Relaxed structures: SbGaSe2Te

Biaxial strain was applied to SbGaSe2Te in the (100) plane. Positive strain is tensile. Indices refer to the conventional cell of the ordered crystal (Cm). The atoms and the rest of the lattice relaxed, so that the only stress is the imposed one.

SbGaSe2Te (Cm), -1% biaxial strain in the (100) plane, relaxed in PBE+D3(BJ) (GPAW):
{"group": "Cm", "cell": {"a": 18.953, "b": 3.904, "c": 6.835, "beta": 96.97}, "sites": [["Ga", "2a", 0.098, 0.5, 0.1999], ["Ga", "2a", 0.414, 0.5, 0.3032], ["Sb", "2a", 0.1002, 0, 0.6979], ["Sb", "2a", 0.414, 0, 0.8052], ["Se", "2a", 0.0008, 0.5, 0.471], ["Se", "2a", 0.01, 0, 0.0358], ["Se", "2a", 0.3354, 0.5, 0.5984], ["Se", "2a", 0.3405, 0, 0.1281], ["Te", "2a", 0.184, 0, 0.3804], ["Te", "2a", 0.1904, 0.5, 0.9093]]}

SbGaSe2Te (Cm), +1% biaxial strain in the (100) plane, relaxed in PBE+D3(BJ) (GPAW):
{"group": "Cm", "cell": {"a": 18.498, "b": 3.982, "c": 6.974, "beta": 96.65}, "sites": [["Ga", "2a", 0.0981, 0.5, 0.2028], ["Ga", "2a", 0.4141, 0.5, 0.3016], ["Sb", "2a", 0.1003, 0, 0.6978], ["Sb", "2a", 0.4137, 0, 0.8057], ["Se", "2a", 0.0018, 0.5, 0.4672], ["Se", "2a", 0.0087, 0, 0.0387], ["Se", "2a", 0.3357, 0.5, 0.5991], ["Se", "2a", 0.34, 0, 0.1274], ["Te", "2a", 0.1847, 0, 0.3804], ["Te", "2a", 0.1902, 0.5, 0.9084]]}

SbGaSe2Te (Cm), +2% biaxial strain in the (100) plane, relaxed in PBE+D3(BJ) (GPAW):
{"group": "Cm", "cell": {"a": 18.23, "b": 4.022, "c": 7.043, "beta": 96.49}, "sites": [["Ga", "2a", 0.0988, 0.5, 0.2041], ["Ga", "2a", 0.4137, 0.5, 0.3011], ["Sb", "2a", 0.1002, 0, 0.6972], ["Sb", "2a", 0.4137, 0, 0.8067], ["Se", "2a", 0.0021, 0.5, 0.4647], ["Se", "2a", 0.0082, 0, 0.0405], ["Se", "2a", 0.3357, 0.5, 0.6003], ["Se", "2a", 0.3392, 0, 0.1266], ["Te", "2a", 0.1856, 0, 0.3809], ["Te", "2a", 0.1902, 0.5, 0.907]]}

SbGaSe2Te (Cm), +2% biaxial strain in the (100) plane, other dimensions held, relaxed in PBE+D3(BJ) (GPAW):
{"group": "Cm", "cell": {"a": 18.743, "b": 4.022, "c": 7.043, "beta": 96.96}, "sites": [["Ga", "2a", 0.0967, 0.5, 0.2045], ["Ga", "2a", 0.4157, 0.5, 0.2996], ["Sb", "2a", 0.0994, 0, 0.698], ["Sb", "2a", 0.4143, 0, 0.8053], ["Se", "2a", 0.0021, 0.5, 0.4667], ["Se", "2a", 0.0086, 0, 0.0397], ["Se", "2a", 0.3387, 0.5, 0.5977], ["Se", "2a", 0.3425, 0, 0.1265], ["Te", "2a", 0.182, 0, 0.3813], ["Te", "2a", 0.1873, 0.5, 0.9099]]}
